Trigonal YIn4N5 from first principles

This crystal was modelled from YSc4N5 (R-3m; itself made from ScN by substitution) by replacing Sc by In.

Method
The geometry is from PBEsol (VASP, 520 eV cutoff) under symmetry constraints. Single-point runs followed with r2SCAN (VASP). Values from the machine-learned potential PET-MAD-S 1.6 follow a separate relaxation.

Computing times, on virtual CPUs of a shared server
Method | k-points | One run
PBEsol (VASP) | 9×9×9 | 4.2 min on 2 CPUs
r2SCAN (VASP) | 9×9×9 | 6.8 min on 6 CPUs
PET-MAD-S 1.6 | n/a | under 1 s on 1 CPU
One run is the wall time to compute the 10-atom cell from scratch, at fixed geometry with those k-points, plus any analysis of its bands, orbitals and charges, which differs between methods.

Structure
The crystal is trigonal (R-3m). Its primitive cell in JSON:
{"lattice_angstrom": [[0.0, -2.8908, -1.669], [0.0, 2.8908, -1.669], [13.3791, 0.9636, 1.669]], "species": ["N", "N", "N", "N", "N", "In", "In", "In", "In", "Y"], "fractional": [[0.0, 0.0, 0.0], [0.2005, 0.6002, 0.8007], [0.401, 0.2005, 0.6015], [0.599, 0.7995, 0.3985], [0.7995, 0.3998, 0.1993], [0.3997, 0.6998, 0.0995], [0.6003, 0.3002, 0.9005], [0.8008, 0.9004, 0.7012], [0.1992, 0.0996, 0.2988], [0.0, 0.5, 0.5]]}

Stability
At 0 K, PET-MAD-S 1.6 finds no imaginary vibration in a supercell of 40 atoms.

Properties
Method | Band gap (eV) | Formation energy (eV/atom) | Volume per atom (Å³) | Bulk modulus (GPa)
PBEsol | 0.52 | −0.270 | 12.91 | n/a
PET-MAD-S 1.6 | n/a | −0.370 | 12.93 | 179
r2SCAN | 1.01 | n/a | n/a | n/a

In PBEsol the gap is direct; the valence edge is mainly N p; the conduction edge is mainly In s and N s. Local-orbital PBE in the program SIESTA disagrees on the band gap, giving 0.25 eV.